Relaxed structures: Ga3PSb2

In Ga3PSb2, every Ga atom was replaced by B, Al or In. Each began in the structure of Ga3PSb2, and the atoms and the lattice relaxed within its symmetry.

Ga3PSb2 (P3m1), relaxed in OFR2 (VASP):
{"group": "P3m1", "cell": {"a": 4.157, "c": 10.201}, "sites": [["Ga", "1a", 0, 0, 0.0011], ["Ga", "1b", "1/3", "2/3", 0.3519], ["Ga", "1c", "2/3", "1/3", 0.6488], ["P", "1b", "1/3", "2/3", 0.5825], ["Sb", "1a", 0, 0, 0.2579], ["Sb", "1c", "2/3", "1/3", 0.9077]]}

Ga3PSb2 (P3m1), relaxed in HISS+SOC (our DFT code):
{"group": "P3m1", "cell": {"a": 4.157, "c": 10.2}, "sites": [["Ga", "1a", 0, 0, 0.001], ["Ga", "1b", "1/3", "2/3", 0.3515], ["Ga", "1c", "2/3", "1/3", 0.6494], ["P", "1b", "1/3", "2/3", 0.5821], ["Sb", "1a", 0, 0, 0.2579], ["Sb", "1c", "2/3", "1/3", 0.9081]]}

B3PSb2 (P3m1), relaxed in r2SCAN (our DFT code):
{"group": "P3m1", "cell": {"a": 3.557, "c": 8.72}, "sites": [["B", "1a", 0, 0, 0.0018], ["B", "1b", "1/3", "2/3", 0.3548], ["B", "1c", "2/3", "1/3", 0.6468], ["P", "1b", "1/3", "2/3", 0.5772], ["Sb", "1a", 0, 0, 0.2604], ["Sb", "1c", "2/3", "1/3", 0.9092]]}

B3PSb2 (P3m1), relaxed in OFR2 (VASP):
{"group": "P3m1", "cell": {"a": 3.56, "c": 8.73}, "sites": [["B", "1a", 0, 0, 0.0018], ["B", "1b", "1/3", "2/3", 0.355], ["B", "1c", "2/3", "1/3", 0.6465], ["P", "1b", "1/3", "2/3", 0.5774], ["Sb", "1a", 0, 0, 0.2604], ["Sb", "1c", "2/3", "1/3", 0.9088]]}

B3PSb2 (P3m1), relaxed in HSE06 (our DFT code):
{"group": "P3m1", "cell": {"a": 3.542, "c": 8.686}, "sites": [["B", "1a", 0, 0, 0.0018], ["B", "1b", "1/3", "2/3", 0.3546], ["B", "1c", "2/3", "1/3", 0.6467], ["P", "1b", "1/3", "2/3", 0.5775], ["Sb", "1a", 0, 0, 0.2603], ["Sb", "1c", "2/3", "1/3", 0.9091]]}

B3PSb2 (P3m1), relaxed in HISS+SOC (our DFT code):
{"group": "P3m1", "cell": {"a": 3.527, "c": 8.649}, "sites": [["B", "1a", 0, 0, 0.0018], ["B", "1b", "1/3", "2/3", 0.3542], ["B", "1c", "2/3", "1/3", 0.647], ["P", "1b", "1/3", "2/3", 0.5774], ["Sb", "1a", 0, 0, 0.2603], ["Sb", "1c", "2/3", "1/3", 0.9093]]}

B3PSb2 (P3m1), relaxed in LDA (CP2K):
{"group": "P3m1", "cell": {"a": 3.517, "c": 8.62}, "sites": [["B", "1a", 0, 0, 0.0016], ["B", "1b", "1/3", "2/3", 0.3547], ["B", "1c", "2/3", "1/3", 0.6466], ["P", "1b", "1/3", "2/3", 0.5778], ["Sb", "1a", 0, 0, 0.2604], ["Sb", "1c", "2/3", "1/3", 0.9089]]}

Al3PSb2 (P3m1), relaxed in OFR2 (VASP):
{"group": "P3m1", "cell": {"a": 4.187, "c": 10.293}, "sites": [["Al", "1a", 0, 0, 0.0004], ["Al", "1b", "1/3", "2/3", 0.3537], ["Al", "1c", "2/3", "1/3", 0.6481], ["P", "1b", "1/3", "2/3", 0.5841], ["Sb", "1a", 0, 0, 0.2579], ["Sb", "1c", "2/3", "1/3", 0.9058]]}

Al3PSb2 (P3m1), relaxed in HISS+SOC (our DFT code):
{"group": "P3m1", "cell": {"a": 4.18, "c": 10.28}, "sites": [["Al", "1a", 0, 0, 0.0007], ["Al", "1b", "1/3", "2/3", 0.3534], ["Al", "1c", "2/3", "1/3", 0.6482], ["P", "1b", "1/3", "2/3", 0.5836], ["Sb", "1a", 0, 0, 0.258], ["Sb", "1c", "2/3", "1/3", 0.9061]]}

In3PSb2 (P3m1), relaxed in OFR2 (VASP):
{"group": "P3m1", "cell": {"a": 4.457, "c": 10.943}, "sites": [["In", "1a", 0, 0, 0.001], ["In", "1b", "1/3", "2/3", 0.3511], ["In", "1c", "2/3", "1/3", 0.6494], ["P", "1b", "1/3", "2/3", 0.5844], ["Sb", "1a", 0, 0, 0.2569], ["Sb", "1c", "2/3", "1/3", 0.9071]]}

In3PSb2 (P3m1), relaxed in HSE06 (our DFT code):
{"group": "P3m1", "cell": {"a": 4.477, "c": 10.997}, "sites": [["In", "1a", 0, 0, 0.001], ["In", "1b", "1/3", "2/3", 0.3512], ["In", "1c", "2/3", "1/3", 0.6495], ["P", "1b", "1/3", "2/3", 0.584], ["Sb", "1a", 0, 0, 0.257], ["Sb", "1c", "2/3", "1/3", 0.9073]]}

In3PSb2 (P3m1), relaxed in HISS+SOC (our DFT code):
{"group": "P3m1", "cell": {"a": 4.445, "c": 10.921}, "sites": [["In", "1a", 0, 0, 0.001], ["In", "1b", "1/3", "2/3", 0.3511], ["In", "1c", "2/3", "1/3", 0.6497], ["P", "1b", "1/3", "2/3", 0.5839], ["Sb", "1a", 0, 0, 0.257], ["Sb", "1c", "2/3", "1/3", 0.9073]]}

Al3PSb2 (P3m1), held on the lattice of Ga3PSb2, relaxed in r2SCAN (our DFT code):
{"group": "P3m1", "cell": {"a": 4.183, "c": 10.257}, "sites": [["Al", "1a", 0, 0, 0.0005], ["Al", "1b", "1/3", "2/3", 0.3536], ["Al", "1c", "2/3", "1/3", 0.6477], ["P", "1b", "1/3", "2/3", 0.5843], ["Sb", "1a", 0, 0, 0.2581], ["Sb", "1c", "2/3", "1/3", 0.9059]]}

Al3PSb2 (P3m1), held on the lattice of Ga3PSb2, relaxed in OFR2 (VASP):
{"group": "P3m1", "cell": {"a": 4.158, "c": 10.202}, "sites": [["Al", "1a", 0, 0, 0.0003], ["Al", "1b", "1/3", "2/3", 0.354], ["Al", "1c", "2/3", "1/3", 0.6475], ["P", "1b", "1/3", "2/3", 0.5849], ["Sb", "1a", 0, 0, 0.2578], ["Sb", "1c", "2/3", "1/3", 0.9055]]}

Al3PSb2 (P3m1), held on the lattice of Ga3PSb2, relaxed in HSE06 (our DFT code):
{"group": "P3m1", "cell": {"a": 4.187, "c": 10.271}, "sites": [["Al", "1a", 0, 0, 0.0006], ["Al", "1b", "1/3", "2/3", 0.3535], ["Al", "1c", "2/3", "1/3", 0.6477], ["P", "1b", "1/3", "2/3", 0.5842], ["Sb", "1a", 0, 0, 0.2581], ["Sb", "1c", "2/3", "1/3", 0.906]]}

Al3PSb2 (P3m1), held on the lattice of Ga3PSb2, relaxed in HISS+SOC (our DFT code):
{"group": "P3m1", "cell": {"a": 4.157, "c": 10.2}, "sites": [["Al", "1a", 0, 0, 0.0006], ["Al", "1b", "1/3", "2/3", 0.3535], ["Al", "1c", "2/3", "1/3", 0.6478], ["P", "1b", "1/3", "2/3", 0.5842], ["Sb", "1a", 0, 0, 0.258], ["Sb", "1c", "2/3", "1/3", 0.9059]]}

Al3PSb2 (P3m1), held on the lattice of Ga3PSb2, relaxed in LDA (CP2K):
{"group": "P3m1", "cell": {"a": 4.135, "c": 10.141}, "sites": [["Al", "1a", 0, 0, 0.0005], ["Al", "1b", "1/3", "2/3", 0.3531], ["Al", "1c", "2/3", "1/3", 0.6478], ["P", "1b", "1/3", "2/3", 0.5845], ["Sb", "1a", 0, 0, 0.258], ["Sb", "1c", "2/3", "1/3", 0.9061]]}
